Li4Sn2S5O (Cm)

Li4Sn2S5O was derived from Li2GeO3 (Cmc21) by replacing Ge by Sn, then replacing 83.3% of the O by S in an ordered pattern.

VASP relaxed the cell in PBEsol, with PBE PAW potentials (Li_sv, O, S, Sn_d), a 520 eV cutoff, Gaussian smearing of 0.02 eV. That geometry also served for the hybrid HSE06 (VASP). A copy was also relaxed with the machine-learned potential MACE-MPA-0+D3(BJ).

Computing times, on virtual CPUs of a shared Intel Xeon server
Method | k-points | One run
PBEsol (VASP) | 5×5×5 | 4.9 min on 1 CPU
HSE06 (VASP) | 3×3×3 | 2.9 min on 12 CPUs
MACE-MPA-0+D3(BJ) | n/a | under 1 s on 1 CPU
One run is the wall time to compute the 12-atom cell from scratch, at fixed geometry with those k-points, plus any analysis of its bands, orbitals and charges, which differs between methods.

The formation energy's elemental references include the S8 molecule.

data_Li4Sn2S5O
_symmetry_space_group_name_H-M 'Cm'
_symmetry_Int_Tables_number 8
_cell_length_a 6.612
_cell_length_b 11.958
_cell_length_c 6.069
_cell_angle_alpha 90
_cell_angle_beta 91.75
_cell_angle_gamma 90
loop_
_atom_site_label
_atom_site_fract_x
_atom_site_fract_y
_atom_site_fract_z
Li1 0.1812 0.36 0.4916
Li2 0.3372 0.1723 0.0161
O1 0.852 0 0.3781
S1 0.1725 0.3373 0.8946
S2 0.1681 0 0.9077
S3 0.3133 0.1668 0.4052
Sn1 0.8211 0 0.0353
Sn2 0.1504 0 0.5

Band gap (eV): PBEsol gives 1.75, HSE06 gives 2.87
Formation energy (eV/atom): PBEsol gives −1.030, MACE-MPA-0+D3(BJ) gives −1.134
Volume per atom (Å³): PBEsol gives 19.99, MACE-MPA-0+D3(BJ) gives 19.52
Bulk modulus (GPa): MACE-MPA-0+D3(BJ) gives 40

In PBEsol the gap is nearly direct; the valence edge is mainly S p; the conduction edge is mainly S p and Sn s.

At 0 K, MACE-MPA-0+D3(BJ) finds no imaginary vibration at the zone centre. Its PBEsol energy of mixing from Li2SnO3 and Li2SnS3 in the Cmc21 structure is +35 meV/atom.